Relaxed structures: CaTi2SnO6

In CaTi2SnO6, every Sn atom was replaced by Ge or Zr. Each began in the structure of CaTi2SnO6, and the atoms and the lattice relaxed within its symmetry.

CaTi2GeO6 (Fm-3m), held on the lattice of CaTi2SnO6, relaxed in PBEsol (VASP):
{"group": "Fm-3m", "cell": {"a": 7.749}, "sites": [["Ca", "4a", 0, 0, 0], ["Ge", "4b", 0, 0, 0.5], ["O", "24d", 0, 0.25, 0.25], ["Ti", "8c", 0.25, 0.25, 0.25]]}
